Relaxed structures: CoPd

In CoPd at 3 GPa, every Co atom was replaced by Fe, Ni or Pt. Each began in the structure of CoPd, and the atoms and the lattice relaxed at 3 GPa within its symmetry.

FePd (R-3m), at 3 GPa, spin-polarized, relaxed in PBEsol (GPAW):
{"group": "R-3m", "cell": {"a": 2.662, "c": 12.836}, "sites": [["Fe", "3b", 0, 0, 0.5], ["Pd", "3a", 0, 0, 0]]}

NiPd (R-3m), at 3 GPa, spin-polarized, relaxed in PBEsol (GPAW):
{"group": "R-3m", "cell": {"a": 2.643, "c": 12.466}, "sites": [["Ni", "3b", 0, 0, 0.5], ["Pd", "3a", 0, 0, 0]]}

PtPd (R-3m), at 3 GPa, relaxed in PBEsol (GPAW):
{"group": "R-3m", "cell": {"a": 2.74, "c": 13.476}, "sites": [["Pd", "3a", 0, 0, 0], ["Pt", "3b", 0, 0, 0.5]]}
